Relaxed structures: Mg5S2Te3

In Mg5S2Te3, every S atom was replaced by O or Se. Each began in the structure of Mg5S2Te3, and the atoms and the lattice relaxed within its symmetry.

Mg5S2Te3 (I-4m2), relaxed in r2SCAN+D4 (our DFT code):
{"group": "I-4m2", "cell": {"a": 4.389, "c": 29.553}, "sites": [["Mg", "2b", 0, 0, 0.5], ["Mg", "4e", 0, 0, 0.0796], ["Mg", "4e", 0, 0, 0.307], ["S", "4f", 0, 0.5, 0.5391], ["Te", "2d", 0, 0.5, 0.75], ["Te", "4f", 0, 0.5, 0.1362]]}

Mg5S2Te3 (I-4m2), relaxed in rMS-RPBEl (VASP):
{"group": "I-4m2", "cell": {"a": 4.437, "c": 30.259}, "sites": [["Mg", "2b", 0, 0, 0.5], ["Mg", "4e", 0, 0, 0.0804], ["Mg", "4e", 0, 0, 0.3067], ["S", "4f", 0, 0.5, 0.5395], ["Te", "2d", 0, 0.5, 0.75], ["Te", "4f", 0, 0.5, 0.1368]]}

Mg5S2Te3 (I-4m2), relaxed in HSE06 (our DFT code):
{"group": "I-4m2", "cell": {"a": 4.39, "c": 29.836}, "sites": [["Mg", "2a", 0, 0, 0], ["Mg", "4e", 0, 0, 0.1932], ["Mg", "4e", 0, 0, 0.4198], ["S", "4f", 0, 0.5, 0.0394], ["Te", "2c", 0, 0.5, 0.25], ["Te", "4f", 0, 0.5, 0.6366]]}

Mg5S2Te3 (I-4m2), relaxed in HISS (our DFT code):
{"group": "I-4m2", "cell": {"a": 4.382, "c": 29.752}, "sites": [["Mg", "2a", 0, 0, 0], ["Mg", "4e", 0, 0, 0.1931], ["Mg", "4e", 0, 0, 0.4199], ["S", "4f", 0, 0.5, 0.0393], ["Te", "2c", 0, 0.5, 0.25], ["Te", "4f", 0, 0.5, 0.6365]]}

Mg5S2Te3 (I-4m2), relaxed in vdW-DF-C09 (SIESTA):
{"group": "I-4m2", "cell": {"a": 4.462, "c": 29.177}, "sites": [["Mg", "2b", 0, 0, 0.5], ["Mg", "4e", 0, 0, 0.0786], ["Mg", "4e", 0, 0, 0.3075], ["S", "4f", 0, 0.5, 0.5382], ["Te", "2d", 0, 0.5, 0.75], ["Te", "4f", 0, 0.5, 0.1353]]}

Mg5O2Te3 (I-4m2), unstable to distortion according to a learned potential, relaxed in PBEsol (our DFT code):
{"group": "I-4m2", "cell": {"a": 4.023, "c": 27.632}, "sites": [["Mg", "2b", 0, 0, 0.5], ["Mg", "4e", 0, 0, 0.0504], ["Mg", "4e", 0, 0, 0.3163], ["O", "4f", 0, 0.5, 0.5176], ["Te", "2d", 0, 0.5, 0.75], ["Te", "4f", 0, 0.5, 0.1175]]}

Mg5O2Te3 (I-4m2), unstable to distortion according to a learned potential, relaxed in r2SCAN+D4 (our DFT code):
{"group": "I-4m2", "cell": {"a": 4.022, "c": 27.574}, "sites": [["Mg", "2b", 0, 0, 0.5], ["Mg", "4e", 0, 0, 0.0505], ["Mg", "4e", 0, 0, 0.3162], ["O", "4f", 0, 0.5, 0.5177], ["Te", "2d", 0, 0.5, 0.75], ["Te", "4f", 0, 0.5, 0.1176]]}

Mg5O2Te3 (I-4m2), unstable to distortion according to a learned potential, relaxed in rMS-RPBEl (VASP):
{"group": "I-4m2", "cell": {"a": 4.085, "c": 27.956}, "sites": [["Mg", "2b", 0, 0, 0.5], ["Mg", "4e", 0, 0, 0.0509], ["Mg", "4e", 0, 0, 0.3161], ["O", "4f", 0, 0.5, 0.518], ["Te", "2d", 0, 0.5, 0.75], ["Te", "4f", 0, 0.5, 0.1179]]}

Mg5O2Te3 (I-4m2), unstable to distortion according to a learned potential, relaxed in HSE06 (our DFT code):
{"group": "I-4m2", "cell": {"a": 4.026, "c": 27.689}, "sites": [["Mg", "2b", 0, 0, 0.5], ["Mg", "4e", 0, 0, 0.0505], ["Mg", "4e", 0, 0, 0.3162], ["O", "4f", 0, 0.5, 0.5177], ["Te", "2d", 0, 0.5, 0.75], ["Te", "4f", 0, 0.5, 0.1176]]}

Mg5O2Te3 (I-4m2), unstable to distortion according to a learned potential, relaxed in HISS (our DFT code):
{"group": "I-4m2", "cell": {"a": 4.016, "c": 27.639}, "sites": [["Mg", "2b", 0, 0, 0.5], ["Mg", "4e", 0, 0, 0.0504], ["Mg", "4e", 0, 0, 0.3162], ["O", "4f", 0, 0.5, 0.5175], ["Te", "2d", 0, 0.5, 0.75], ["Te", "4f", 0, 0.5, 0.1176]]}

Mg5Se2Te3 (I-4m2), relaxed in r2SCAN+D4 (our DFT code):
{"group": "I-4m2", "cell": {"a": 4.43, "c": 30.841}, "sites": [["Mg", "2b", 0, 0, 0.5], ["Mg", "4e", 0, 0, 0.0882], ["Mg", "4e", 0, 0, 0.3041], ["Se", "4f", 0, 0.5, 0.5438], ["Te", "2d", 0, 0.5, 0.75], ["Te", "4f", 0, 0.5, 0.142]]}

Mg5Se2Te3 (I-4m2), relaxed in rMS-RPBEl (VASP):
{"group": "I-4m2", "cell": {"a": 4.493, "c": 31.407}, "sites": [["Mg", "2a", 0, 0, 0], ["Mg", "4e", 0, 0, 0.1961], ["Mg", "4e", 0, 0, 0.4114], ["Se", "4f", 0, 0.5, 0.0441], ["Te", "2c", 0, 0.5, 0.25], ["Te", "4f", 0, 0.5, 0.6423]]}

Mg5Se2Te3 (I-4m2), relaxed in HISS (our DFT code):
{"group": "I-4m2", "cell": {"a": 4.432, "c": 30.948}, "sites": [["Mg", "2b", 0, 0, 0.5], ["Mg", "4e", 0, 0, 0.0885], ["Mg", "4e", 0, 0, 0.304], ["Se", "4f", 0, 0.5, 0.544], ["Te", "2d", 0, 0.5, 0.75], ["Te", "4f", 0, 0.5, 0.1422]]}

Mg5Se2Te3 (I-4m2), relaxed in vdW-DF-C09 (SIESTA):
{"group": "I-4m2", "cell": {"a": 4.468, "c": 31.06}, "sites": [["Mg", "2b", 0, 0, 0.5], ["Mg", "4e", 0, 0, 0.0887], ["Mg", "4e", 0, 0, 0.304], ["Se", "4f", 0, 0.5, 0.5441], ["Te", "2d", 0, 0.5, 0.75], ["Te", "4f", 0, 0.5, 0.1423]]}

Mg5Se2Te3 (I-4m2), held on the lattice of Mg5S2Te3, relaxed in r2SCAN (our DFT code):
{"group": "I-4m2", "cell": {"a": 4.397, "c": 29.767}, "sites": [["Mg", "2b", 0, 0, 0.5], ["Mg", "4e", 0, 0, 0.0874], ["Mg", "4e", 0, 0, 0.3043], ["Se", "4f", 0, 0.5, 0.5434], ["Te", "2d", 0, 0.5, 0.75], ["Te", "4f", 0, 0.5, 0.1415]]}

Mg5Se2Te3 (I-4m2), held on the lattice of Mg5S2Te3, relaxed in PBEsol (our DFT code):
{"group": "I-4m2", "cell": {"a": 4.404, "c": 29.315}, "sites": [["Mg", "2a", 0, 0, 0], ["Mg", "4e", 0, 0, 0.1955], ["Mg", "4e", 0, 0, 0.4131], ["Se", "4f", 0, 0.5, 0.0431], ["Te", "2c", 0, 0.5, 0.25], ["Te", "4f", 0, 0.5, 0.6411]]}

Mg5Se2Te3 (I-4m2), held on the lattice of Mg5S2Te3, relaxed in r2SCAN+D4 (our DFT code):
{"group": "I-4m2", "cell": {"a": 4.388, "c": 29.562}, "sites": [["Mg", "2a", 0, 0, 0], ["Mg", "4e", 0, 0, 0.1956], ["Mg", "4e", 0, 0, 0.4128], ["Se", "4f", 0, 0.5, 0.0433], ["Te", "2c", 0, 0.5, 0.25], ["Te", "4f", 0, 0.5, 0.6413]]}

Mg5Se2Te3 (I-4m2), held on the lattice of Mg5S2Te3, relaxed in rMS-RPBEl (VASP):
{"group": "I-4m2", "cell": {"a": 4.439, "c": 30.231}, "sites": [["Mg", "2b", 0, 0, 0.5], ["Mg", "4e", 0, 0, 0.0877], ["Mg", "4e", 0, 0, 0.3042], ["Se", "4f", 0, 0.5, 0.5436], ["Te", "2d", 0, 0.5, 0.75], ["Te", "4f", 0, 0.5, 0.1417]]}

Mg5Se2Te3 (I-4m2), held on the lattice of Mg5S2Te3, relaxed in HSE06 (our DFT code):
{"group": "I-4m2", "cell": {"a": 4.39, "c": 29.834}, "sites": [["Mg", "2a", 0, 0, 0], ["Mg", "4e", 0, 0, 0.1958], ["Mg", "4e", 0, 0, 0.4123], ["Se", "4f", 0, 0.5, 0.0436], ["Te", "2c", 0, 0.5, 0.25], ["Te", "4f", 0, 0.5, 0.6417]]}

Mg5Se2Te3 (I-4m2), held on the lattice of Mg5S2Te3, relaxed in HISS (our DFT code):
{"group": "I-4m2", "cell": {"a": 4.383, "c": 29.744}, "sites": [["Mg", "2b", 0, 0, 0.5], ["Mg", "4e", 0, 0, 0.0876], ["Mg", "4e", 0, 0, 0.3043], ["Se", "4f", 0, 0.5, 0.5435], ["Te", "2d", 0, 0.5, 0.75], ["Te", "4f", 0, 0.5, 0.1416]]}
